Computed properties of CdCuGa4O8 (F-43m)

This crystal was derived from CdZnGa4O8 (F-43m; itself made from ZnGa2O4 by substitution) by replacing Zn by Cu.

How was it computed?
VASP relaxed the cell in PBEsol, with PBE PAW potentials (O, Cu, Ga_d, Cd), a 520 eV cutoff, Gaussian smearing of 0.1 eV. A copy was also relaxed with the machine-learned potential MACE-MPA-0.

Computing times, on virtual CPUs of a shared server
Method | k-points | One run
PBEsol (VASP) | 6×6×6 | 3.8 min on 4 CPUs
MACE-MPA-0 | n/a | under 1 s on 1 CPU
One run is the wall time to compute the 14-atom cell from scratch, at fixed geometry with those k-points, plus any analysis of its bands, orbitals and charges, which differs between methods.

The density of states is a broadened average over interpolated bands, and can be 20% or more from the value at the Fermi level itself. PBEsol often misses the gap of magnetic compounds like this one. The spins were started parallel, and another order may lie lower.

What does the calculation predict?
Property | PBEsol | MACE-MPA-0
Formation energy (eV/atom) | −1.613 | −1.679
Spin moment per atom (μB) | 0.07 | n/a
Volume per atom (Å³) | 10.97 | 11.38
Bulk modulus (GPa) | n/a | 146
Density of states within 0.4 eV of E_F (states/eV per atom) | 0.25 | n/a

It has no band gap in PBEsol, and the states at the Fermi level are mainly Cu d and O p.

What is known of its stability?
At 0 K, MACE-MPA-0 finds no imaginary vibration at the zone centre.

Where are the atoms?
{"space_group": "F-43m (No. 216)", "abc_angstrom": [8.501, 8.501, 8.501], "angles": [90, 90, 90], "sites": [["O", "16e", 0.1131, 0.1131, 0.6131], ["O", "16e", 0.1427, 0.1427, 0.1427], ["Cu", "4d", 0.25, 0.25, 0.75], ["Ga", "16e", 0.1254, 0.1254, 0.3746], ["Cd", "4a", 0, 0, 0]]}